Crystal record: Hf4ZrSe8Te2 (P3m1)

This crystal was built from Hf4SnSe8Te2 (P3m1; itself made from HfSe2 by substitution) by replacing Sn by Zr.

Method
We optimised the atoms and lattice with plane-wave r2SCAN+rVV10 in VASP, keeping the symmetry. For comparison we relaxed it with rev-vdW-DF2 (VASP).

Computing times, on virtual CPUs of a shared Intel Xeon server
Method | k-points | One run
r2SCAN+rVV10 (VASP) | 11×11×1 | 3.8 min on 16 CPUs
rev-vdW-DF2 (VASP) | 11×11×1 | 2.3 min on 12 CPUs
TM (VASP) | 11×11×1 | 7 min on 2 CPUs
HSE06 (VASP) | 10×10×1 | 65 min on 16 CPUs
One run is the wall time to compute the 15-atom cell from scratch, at fixed geometry with those k-points, plus any analysis of its bands, orbitals and charges, which differs between methods. HSE06 (VASP) takes its exact exchange from every second k-point along each axis.

The density of states is a broadened average over interpolated bands, and can be 20% or more from the value at the Fermi level itself.

Structure
Trigonal, P3m1 (No. 156), with a = 3.798 Å, c = 31.696 Å
Se 1c (2/3, 1/3, 0.1517), 1b (1/3, 2/3, 0.0546), 1c (2/3, 1/3, 0.3464), 1b (1/3, 2/3, 0.2485), 1c (2/3, 1/3, 0.5410), 1b (1/3, 2/3, 0.4433), 1c (2/3, 1/3, 0.9557), 1b (1/3, 2/3, 0.8589)
Zr 1a (0, 0, 0.0053)
Te 1c (2/3, 1/3, 0.7533), 1b (1/3, 2/3, 0.6465)
Hf 1a (0, 0, 0.2001), 1a (0, 0, 0.3948), 1a (0, 0, 0.5879), 1a (0, 0, 0.8120)

Properties
Property | Method and value
Formation energy (eV/atom) | r2SCAN+rVV10 gives −1.437, rev-vdW-DF2 gives −1.242
Volume per atom (Å³) | r2SCAN+rVV10 gives 26.40, rev-vdW-DF2 gives 25.87
Density of states within 0.4 eV of E_F (states/eV per atom) | r2SCAN+rVV10 gives 0.16, rev-vdW-DF2 gives 0.20

It has no band gap in r2SCAN+rVV10, and the states at the Fermi level are mainly Hf d and Zr d.